Relaxed structures: Ge3SeTe2

Biaxial strain was applied to Ge3SeTe2 in the (0001) plane. Positive strain is tensile. The atoms and the rest of the lattice relaxed, so that the only stress is the imposed one.

Ge3SeTe2 (P3m1), relaxed in HSE06 (our DFT code):
{"group": "P3m1", "cell": {"a": 4.098, "c": 10.734}, "sites": [["Ge", "1a", 0, 0, 0.6582], ["Ge", "1b", "1/3", "2/3", 0.0021], ["Ge", "1c", "2/3", "1/3", 0.3117], ["Se", "1a", 0, 0, 0.1181], ["Te", "1b", "1/3", "2/3", 0.4511], ["Te", "1c", "2/3", "1/3", 0.797]]}

Ge3SeTe2 (P3m1), relaxed in LDA (CP2K):
{"group": "P3m1", "cell": {"a": 4.061, "c": 10.267}, "sites": [["Ge", "1a", 0, 0, 0.6541], ["Ge", "1b", "1/3", "2/3", 0.0009], ["Ge", "1c", "2/3", "1/3", 0.3053], ["Se", "1a", 0, 0, 0.124], ["Te", "1b", "1/3", "2/3", 0.4526], ["Te", "1c", "2/3", "1/3", 0.8013]]}

Ge3SeTe2 (P3m1), -1.2% biaxial strain in the (0001) plane, relaxed in HSE06 (our DFT code):
{"group": "P3m1", "cell": {"a": 4.049, "c": 10.895}, "sites": [["Ge", "1a", 0, 0, 0.6589], ["Ge", "1b", "1/3", "2/3", 0.0019], ["Ge", "1c", "2/3", "1/3", 0.3122], ["Se", "1a", 0, 0, 0.1175], ["Te", "1b", "1/3", "2/3", 0.4508], ["Te", "1c", "2/3", "1/3", 0.7968]]}

Ge3SeTe2 (P3m1), -1.2% biaxial strain in the (0001) plane, relaxed in PBEsol (our DFT code):
{"group": "P3m1", "cell": {"a": 4.036, "c": 10.374}, "sites": [["Ge", "1a", 0, 0, 0.653], ["Ge", "1b", "1/3", "2/3", 0.9989], ["Ge", "1c", "2/3", "1/3", 0.305], ["Se", "1a", 0, 0, 0.1245], ["Te", "1b", "1/3", "2/3", 0.4544], ["Te", "1c", "2/3", "1/3", 0.8023]]}

Ge3SeTe2 (P3m1), -1.2% biaxial strain in the (0001) plane, relaxed in r2SCAN (our DFT code):
{"group": "P3m1", "cell": {"a": 4.055, "c": 11.076}, "sites": [["Ge", "1a", 0, 0, 0.6612], ["Ge", "1b", "1/3", "2/3", 0.0025], ["Ge", "1c", "2/3", "1/3", 0.3144], ["Se", "1a", 0, 0, 0.1149], ["Te", "1b", "1/3", "2/3", 0.4494], ["Te", "1c", "2/3", "1/3", 0.7958]]}

Ge3SeTe2 (P3m1), -1.2% biaxial strain in the (0001) plane, relaxed in LDA (CP2K):
{"group": "P3m1", "cell": {"a": 4.013, "c": 10.388}, "sites": [["Ge", "1a", 0, 0, 0.6545], ["Ge", "1b", "1/3", "2/3", 0.0008], ["Ge", "1c", "2/3", "1/3", 0.3057], ["Se", "1a", 0, 0, 0.1237], ["Te", "1b", "1/3", "2/3", 0.4524], ["Te", "1c", "2/3", "1/3", 0.8011]]}

Ge3SeTe2 (P3m1), +1.2% biaxial strain in the (0001) plane, relaxed in HSE06 (our DFT code):
{"group": "P3m1", "cell": {"a": 4.147, "c": 10.596}, "sites": [["Ge", "1a", 0, 0, 0.6577], ["Ge", "1b", "1/3", "2/3", 0.0025], ["Ge", "1c", "2/3", "1/3", 0.3112], ["Se", "1a", 0, 0, 0.1187], ["Te", "1b", "1/3", "2/3", 0.4511], ["Te", "1c", "2/3", "1/3", 0.7969]]}

Ge3SeTe2 (P3m1), +1.2% biaxial strain in the (0001) plane, relaxed in PBEsol (our DFT code):
{"group": "P3m1", "cell": {"a": 4.134, "c": 10.135}, "sites": [["Ge", "1a", 0, 0, 0.6524], ["Ge", "1b", "1/3", "2/3", 0.9992], ["Ge", "1c", "2/3", "1/3", 0.3041], ["Se", "1a", 0, 0, 0.1251], ["Te", "1b", "1/3", "2/3", 0.4547], ["Te", "1c", "2/3", "1/3", 0.8027]]}

Ge3SeTe2 (P3m1), +1.2% biaxial strain in the (0001) plane, relaxed in r2SCAN (our DFT code):
{"group": "P3m1", "cell": {"a": 4.154, "c": 10.731}, "sites": [["Ge", "1a", 0, 0, 0.6596], ["Ge", "1b", "1/3", "2/3", 0.0032], ["Ge", "1c", "2/3", "1/3", 0.3131], ["Se", "1a", 0, 0, 0.1165], ["Te", "1b", "1/3", "2/3", 0.4498], ["Te", "1c", "2/3", "1/3", 0.796]]}

Ge3SeTe2 (P3m1), +1.2% biaxial strain in the (0001) plane, relaxed in LDA (CP2K):
{"group": "P3m1", "cell": {"a": 4.11, "c": 10.15}, "sites": [["Ge", "1a", 0, 0, 0.6537], ["Ge", "1b", "1/3", "2/3", 0.0011], ["Ge", "1c", "2/3", "1/3", 0.3049], ["Se", "1a", 0, 0, 0.1242], ["Te", "1b", "1/3", "2/3", 0.4528], ["Te", "1c", "2/3", "1/3", 0.8015]]}

Ge3SeTe2 (P3m1), +2.4% biaxial strain in the (0001) plane, relaxed in HSE06 (our DFT code):
{"group": "P3m1", "cell": {"a": 4.196, "c": 10.468}, "sites": [["Ge", "1a", 0, 0, 0.6573], ["Ge", "1b", "1/3", "2/3", 0.0029], ["Ge", "1c", "2/3", "1/3", 0.3108], ["Se", "1a", 0, 0, 0.119], ["Te", "1b", "1/3", "2/3", 0.4512], ["Te", "1c", "2/3", "1/3", 0.797]]}

Ge3SeTe2 (P3m1), +2.4% biaxial strain in the (0001) plane, relaxed in PBEsol (our DFT code):
{"group": "P3m1", "cell": {"a": 4.183, "c": 10.02}, "sites": [["Ge", "1a", 0, 0, 0.652], ["Ge", "1b", "1/3", "2/3", 0.9994], ["Ge", "1c", "2/3", "1/3", 0.3037], ["Se", "1a", 0, 0, 0.1254], ["Te", "1b", "1/3", "2/3", 0.4548], ["Te", "1c", "2/3", "1/3", 0.8029]]}

Ge3SeTe2 (P3m1), +2.4% biaxial strain in the (0001) plane, relaxed in r2SCAN (our DFT code):
{"group": "P3m1", "cell": {"a": 4.203, "c": 10.592}, "sites": [["Ge", "1a", 0, 0, 0.6592], ["Ge", "1b", "1/3", "2/3", 0.0036], ["Ge", "1c", "2/3", "1/3", 0.3127], ["Se", "1a", 0, 0, 0.1169], ["Te", "1b", "1/3", "2/3", 0.4499], ["Te", "1c", "2/3", "1/3", 0.796]]}

Ge3SeTe2 (P3m1), +2.4% biaxial strain in the (0001) plane, relaxed in LDA (CP2K):
{"group": "P3m1", "cell": {"a": 4.159, "c": 10.038}, "sites": [["Ge", "1a", 0, 0, 0.6534], ["Ge", "1b", "1/3", "2/3", 0.0013], ["Ge", "1c", "2/3", "1/3", 0.3044], ["Se", "1a", 0, 0, 0.1245], ["Te", "1b", "1/3", "2/3", 0.453], ["Te", "1c", "2/3", "1/3", 0.8017]]}

Ge3SeTe2 (P3m1), +2.4% biaxial strain in the (0001) plane, other dimensions held, relaxed in HSE06 (our DFT code):
{"group": "P3m1", "cell": {"a": 4.196, "c": 10.737}, "sites": [["Ge", "1a", 0, 0, 0.6593], ["Ge", "1b", "1/3", "2/3", 0.004], ["Ge", "1c", "2/3", "1/3", 0.3132], ["Se", "1a", 0, 0, 0.1168], ["Te", "1b", "1/3", "2/3", 0.4497], ["Te", "1c", "2/3", "1/3", 0.7952]]}

Ge3SeTe2 (P3m1), +2.4% biaxial strain in the (0001) plane, other dimensions held, relaxed in PBEsol (our DFT code):
{"group": "P3m1", "cell": {"a": 4.183, "c": 10.253}, "sites": [["Ge", "1a", 0, 0, 0.6541], ["Ge", "1b", "1/3", "2/3", 0.0008], ["Ge", "1c", "2/3", "1/3", 0.3063], ["Se", "1a", 0, 0, 0.1231], ["Te", "1b", "1/3", "2/3", 0.4533], ["Te", "1c", "2/3", "1/3", 0.8007]]}

Ge3SeTe2 (P3m1), +2.4% biaxial strain in the (0001) plane, other dimensions held, relaxed in r2SCAN (our DFT code):
{"group": "P3m1", "cell": {"a": 4.203, "c": 10.889}, "sites": [["Ge", "1a", 0, 0, 0.6614], ["Ge", "1b", "1/3", "2/3", 0.0048], ["Ge", "1c", "2/3", "1/3", 0.315], ["Se", "1a", 0, 0, 0.1145], ["Te", "1b", "1/3", "2/3", 0.4483], ["Te", "1c", "2/3", "1/3", 0.7941]]}

Ge3SeTe2 (P3m1), +2.4% biaxial strain in the (0001) plane, other dimensions held, relaxed in LDA (CP2K):
{"group": "P3m1", "cell": {"a": 4.159, "c": 10.268}, "sites": [["Ge", "1a", 0, 0, 0.6553], ["Ge", "1b", "1/3", "2/3", 0.0026], ["Ge", "1c", "2/3", "1/3", 0.3067], ["Se", "1a", 0, 0, 0.1225], ["Te", "1b", "1/3", "2/3", 0.4515], ["Te", "1c", "2/3", "1/3", 0.7997]]}
